Relaxed structures: Hf4N3

The amount of B in Hf4N3 was varied, by putting it in place of one N atom (site 1 of 3) in cells of 28 and 14 atoms. In each cell the atoms and the lattice relaxed.

Hf4N3 (R3m), relaxed in PBEsol (Quantum ESPRESSO):
{"group": "R3m", "cell": {"a": 3.165, "c": 31.42}, "sites": [["Hf", "3a", 0, 0, 0.2063], ["Hf", "3a", 0, 0, 0.3749], ["Hf", "3a", 0, 0, 0.6256], ["Hf", "3a", 0, 0, 0.7912], ["N", "3a", 0, 0, 0.0018], ["N", "3a", 0, 0, 0.5003], ["N", "3a", 0, 0, 0.9148]]}

Hf4N3 (R3m), relaxed in TPSS (VASP):
{"group": "R3m", "cell": {"a": 3.182, "c": 31.651}, "sites": [["Hf", "3a", 0, 0, 0.2092], ["Hf", "3a", 0, 0, 0.3744], ["Hf", "3a", 0, 0, 0.6248], ["Hf", "3a", 0, 0, 0.7937], ["N", "3a", 0, 0, 0.0853], ["N", "3a", 0, 0, 0.4995], ["N", "3a", 0, 0, 0.9982]]}

B substituting for N (site 1 of 3) in Hf4N3 (R3m), 8.33% B, relaxed in PBEsol (Quantum ESPRESSO):
{"group": "R3m", "cell": {"a": 6.364, "c": 31.485}, "sites": [["B", "3a", 0, 0, 0.5033], ["Hf", "3a", 0, 0, 0.2084], ["Hf", "3a", 0, 0, 0.3745], ["Hf", "3a", 0, 0, 0.6259], ["Hf", "3a", 0, 0, 0.7936], ["Hf", "9b", 0, 0.5, 0.7932], ["Hf", "9b", 0.0005, 0.5002, 0.3744], ["Hf", "9b", 0.1669, 0.3338, 0.9588], ["Hf", "9b", 0.1729, 0.3458, 0.5423], ["N", "3a", 0, 0, 0.0841], ["N", "3a", 0, 0, 0.998], ["N", "9b", 0.1668, 0.3336, 0.3316], ["N", "9b", 0.1676, 0.3352, 0.8328], ["N", "9b", 0.1682, 0.3364, 0.4177]]}

B substituting for N (site 1 of 3) in Hf4N3 (R3m), 16.7% B, relaxed in PBEsol (Quantum ESPRESSO):
14
Lattice="1.602 -2.7747 0 -1.602 -2.7747 0 0 -1.8498 -21.0257" pbc="T T T"
Hf 0 -5.549 -19.779
N 0 -1.85 -18.46
Hf 0 -3.7 -17.145
B 0 -5.549 -15.719
Hf 0 -1.85 -14.416
Hf 0 -5.549 -11.706
N 0 -3.7 -10.504
Hf 0 -1.85 -9.159
N 0 -3.7 -7.791
Hf 0 -5.549 -6.476
N 0 -1.85 -5.255
Hf 0 -3.7 -3.942
Hf 0 -1.85 -1.343
N 0 -5.549 -0.124

B substituting for N (site 1 of 3) in Hf4N3 (R3m), 16.7% B, relaxed in TPSS (VASP):
14
Lattice="1.611 -2.7904 0 -1.611 -2.7904 0 0 -1.8602 -21.1582" pbc="T T T"
Hf 0 -5.581 -19.898
N 0 -1.86 -18.569
Hf 0 -3.72 -17.238
B 0 -5.581 -15.812
Hf 0 -1.86 -14.507
Hf 0 -5.581 -11.796
N 0 -3.72 -10.576
Hf 0 -1.86 -9.224
N 0 -3.72 -7.839
Hf 0 -5.581 -6.519
N 0 -1.86 -5.297
Hf 0 -3.72 -3.956
Hf 0 -1.86 -1.362
N 0 -5.581 -0.12
